Ti4NbS5Se5 (P3m1)

This crystal was built from Hf4NbS5Se5 (P3m1; itself made from HfS2 by substitution) by replacing Hf by Ti.

Method
We optimised the atoms and lattice with plane-wave PBE+D3(BJ) in GPAW, keeping the symmetry. We then ran r2SCAN (GPAW) on the result.

Computing times, on virtual CPUs of a shared server
Method | k-points | One run
PBE+D3(BJ) (GPAW) | 10×10×1 | 2.3 min on 6 CPUs
r2SCAN (GPAW) | 10×10×1 | 5.1 min on 4 CPUs
One run is the wall time to compute the 15-atom cell from scratch, at fixed geometry with those k-points, plus any analysis of its bands, orbitals and charges, which differs between methods.

The density of states is a broadened average over interpolated bands, and can be 20% or more from the value at the Fermi level itself. The formation energy's elemental references include the S8 molecule.

Properties
Property | PBE+D3(BJ) | r2SCAN
Formation energy (eV/atom) | −1.221 | n/a
Volume per atom (Å³) | 19.30 | n/a
Density of states within 0.4 eV of E_F (states/eV per atom) | 0.35 | 0.30

It has no band gap in PBE+D3(BJ), and the states at the Fermi level are mainly Ti d and Nb d.

Structure
Trigonal, P3m1 (No. 156), with a = 3.406 Å, c = 28.825 Å
S 1b (1/3, 2/3, 0.0538), 1c (2/3, 1/3, 0.3449), 1b (1/3, 2/3, 0.2518), 1c (2/3, 1/3, 0.7506), 1c (2/3, 1/3, 0.9487)
Se 1c (2/3, 1/3, 0.1480), 1c (2/3, 1/3, 0.5457), 1b (1/3, 2/3, 0.4488), 1b (1/3, 2/3, 0.6561), 1b (1/3, 2/3, 0.8545)
Nb 1a (0, 0, 0.0012)
Ti 1a (0, 0, 0.2044), 1a (0, 0, 0.3924), 1a (0, 0, 0.6009), 1a (0, 0, 0.7982)